Relaxed structures: Ir7Al

In Ir7Al, every Al atom was replaced by Zn, Ga, In or Sn. Each began in the structure of Ir7Al, and the atoms and the lattice relaxed within its symmetry.

Ir7Al (Fm-3m), relaxed in PBEsol (VASP):
{"group": "Fm-3m", "cell": {"a": 7.65}, "sites": [["Al", "4b", 0, 0, 0.5], ["Ir", "4a", 0, 0, 0], ["Ir", "24d", 0, 0.25, 0.25]]}

Ir7Al (Fm-3m), relaxed in vdW-DF3-opt2 (Quantum ESPRESSO):
{"group": "Fm-3m", "cell": {"a": 7.684}, "sites": [["Al", "4b", 0, 0, 0.5], ["Ir", "4a", 0, 0, 0], ["Ir", "24d", 0, 0.25, 0.25]]}

Ir7Zn (Fm-3m), relaxed in PBEsol (VASP):
{"group": "Fm-3m", "cell": {"a": 7.65}, "sites": [["Ir", "4a", 0, 0, 0], ["Ir", "24d", 0, 0.25, 0.25], ["Zn", "4b", 0, 0, 0.5]]}

Ir7Ga (Fm-3m), relaxed in PBEsol (VASP):
{"group": "Fm-3m", "cell": {"a": 7.662}, "sites": [["Ga", "4b", 0, 0, 0.5], ["Ir", "4a", 0, 0, 0], ["Ir", "24d", 0, 0.25, 0.25]]}

Ir7In (Fm-3m), relaxed in PBEsol (VASP):
{"group": "Fm-3m", "cell": {"a": 7.759}, "sites": [["In", "4b", 0, 0, 0.5], ["Ir", "4a", 0, 0, 0], ["Ir", "24d", 0, 0.25, 0.25]]}

Ir7Sn (Fm-3m), relaxed in PBEsol (VASP):
{"group": "Fm-3m", "cell": {"a": 7.768}, "sites": [["Ir", "4a", 0, 0, 0], ["Ir", "24d", 0, 0.25, 0.25], ["Sn", "4b", 0, 0, 0.5]]}

Ir7Sn (Fm-3m), relaxed in vdW-DF3-opt2 (Quantum ESPRESSO):
{"group": "Fm-3m", "cell": {"a": 7.805}, "sites": [["Ir", "4a", 0, 0, 0], ["Ir", "24d", 0, 0.25, 0.25], ["Sn", "4b", 0, 0, 0.5]]}

Ir7Sn (Fm-3m), held on the lattice of Ir7Al, relaxed in r2SCAN (VASP):
{"group": "Fm-3m", "cell": {"a": 7.683}, "sites": [["Ir", "4a", 0, 0, 0], ["Ir", "24d", 0, 0.25, 0.25], ["Sn", "4b", 0, 0, 0.5]]}

Ir7Sn (Fm-3m), held on the lattice of Ir7Al, relaxed in PBEsol (VASP):
{"group": "Fm-3m", "cell": {"a": 7.65}, "sites": [["Ir", "4a", 0, 0, 0], ["Ir", "24d", 0, 0.25, 0.25], ["Sn", "4b", 0, 0, 0.5]]}
